Crystal record: Li2YSbTe3Se (Pm)

This crystal was derived from Li2YSbTe4 (P2/m) by replacing 25% of the Te by Se in an ordered pattern.

How was it computed?
Our DFT code relaxed the cell in r2SCAN, with our DFT code's soft PAW datasets, plane waves to 500 eV, Gaussian smearing of 0.02 eV. That geometry also served for the hybrid HSE06 (our DFT code). A copy was also relaxed with PBEsol (our DFT code).

Computing times, on virtual CPUs of a shared AMD EPYC server
Method | k-points | One run
r2SCAN (our DFT code) | 4×7×4 | 1.9 min on 1 CPU
PBEsol (our DFT code) | 4×7×4 | 52 s on 1 CPU
rMGGAC (VASP) | 4×7×4 | not given
HSE06 (our DFT code) | 2×4×2 | 92 s on 1 CPU
One run is the wall time to compute the 8-atom cell from scratch, at fixed geometry with those k-points, plus any analysis of its bands, orbitals and charges, which differs between methods.

Spin-orbit coupling is left out of the properties listed below, though the crystal holds Sb and Te.

Where are the atoms?
data_Li2YSbTe3Se
_symmetry_space_group_name_H-M 'Pm'
_symmetry_Int_Tables_number 6
_cell_length_a 7.511
_cell_length_b 4.229
_cell_length_c 7.531
_cell_angle_alpha 90
_cell_angle_beta 111.67
_cell_angle_gamma 90
loop_
_atom_site_label
_atom_site_fract_x
_atom_site_fract_y
_atom_site_fract_z
Li1 0.0345 0 0.9542
Li2 0.0269 0.5 0.5297
Y1 0.469 0.5 0.9901
Sb1 0.5048 0 0.4915
Se1 0.2516 0 0.7573
Te1 0.7403 0 0.266
Te2 0.2258 0.5 0.2434
Te3 0.7472 0.5 0.7678

What does the calculation predict?
Property | r2SCAN | HSE06 | PBEsol
Band gap (eV) | 1.13 | 1.33 | 0.89
Formation energy (eV/atom) | −1.105 | n/a | −0.955
Volume per atom (Å³) | 27.79 | n/a | 26.33
Mean static permittivity | 46.2 | n/a | 32.4
Bulk modulus (GPa) | n/a | n/a | 35
Harmonic-mean hole mass (m_e) | 0.32 | n/a | 0.29

In r2SCAN the gap is indirect; the valence edge is mainly Te p; the conduction edge is mainly Sb p and Li s.

What is known of its stability?
At 0 K, r2SCAN finds no imaginary vibration at the zone centre. Its r2SCAN energy of mixing from Li2YSbTe4 and Li2YSbSe4 in the P2/m structure is −9 meV/atom.